Crystal record: La2Co3Ir3Rh4 (Imm2)

La2Co3Ir3Rh4 was modelled from LaIr3Rh2 (P6/mmm) by replacing 50% of the Ir by Co in an ordered pattern.

PBEsol: plane-wave DFT (VASP), gave the structure
MACE-MPA-0: machine-learned potential, relaxed for itself
r2SCAN: meta-GGA DFT (VASP), at the PBEsol geometry

Computing times, on virtual CPUs of a shared Intel Xeon server
Method | k-points | One run
PBEsol (VASP) | 6×6×6 | not given
r2SCAN (VASP) | 6×6×6 | not given
MACE-MPA-0 | n/a | under 1 s on 1 CPU
PBEsol+DMFT (w2dynamics) | 8×8×8 | 20 min on 16 CPUs
One run is the wall time to compute the 12-atom cell from scratch, at fixed geometry with those k-points, plus any analysis of its bands, orbitals and charges, which differs between methods. DMFT's k-points and times are for primitive cells, which can have fewer atoms, and one run covers its bands and all the iterations of its loop.

The density of states is a broadened average over interpolated bands, and can be 20% or more from the value at the Fermi level itself. The spins were started parallel, and another order may lie lower.

The crystal is orthorhombic (Imm2). Its primitive cell in fractional coordinates:
a, b, c = 5.107, 6.664, 6.664 Å; α, β, γ = 100.4°, 112.53°, 67.47°
Rh 0.6642 0.3399 0.6703
Rh 0.6642 0.8297 0.1601
Rh 0.3338 0.1601 0.8297
Rh 0.3338 0.6703 0.3399
La 0.998 0.0042 0.0042
La 0.998 0.4958 0.4958
Ir 0.5072 0.25 0.25
Ir 0.0016 0.5042 0.9958
Ir 0.5099 0.9958 0.5042
Co 0.4924 0.75 0.75
Co 0.0044 0.994 0.506
Co 0.4925 0.506 0.994

At 0 K, MACE-MPA-0 finds a vibration that is very soft or unstable. Its PBEsol energy of mixing from LaIr3Rh2 and LaCo3Rh2 in the P6/mmm structure is −8 meV/atom.

Property | PBEsol | MACE-MPA-0 | r2SCAN
Formation energy (eV/atom) | −0.193 | −0.246 | n/a
Spin moment per atom (μB) | 0.36 | n/a | 0.54
Volume per atom (Å³) | 16.11 | 16.97 | n/a
Density of states within 0.4 eV of E_F (states/eV per atom) | 1.44 | n/a | 1.09

It has no band gap in PBEsol, and the states at the Fermi level are mainly Co d and Rh d. Dynamical mean-field theory (PBEsol+DMFT in w2dynamics; U = 7.3 eV and J = 0.88 eV on Co d; U = 4.5 eV and J = 0.67 eV on Rh d; no 4f states) describes the paramagnet at 600 K. Such results depend on U and J. The paramagnet is a metal whose quasiparticles are damped, so its mass enhancement is rough. It has a mass enhancement of 1.9 and unscreened d moments of up to 1.0 μB.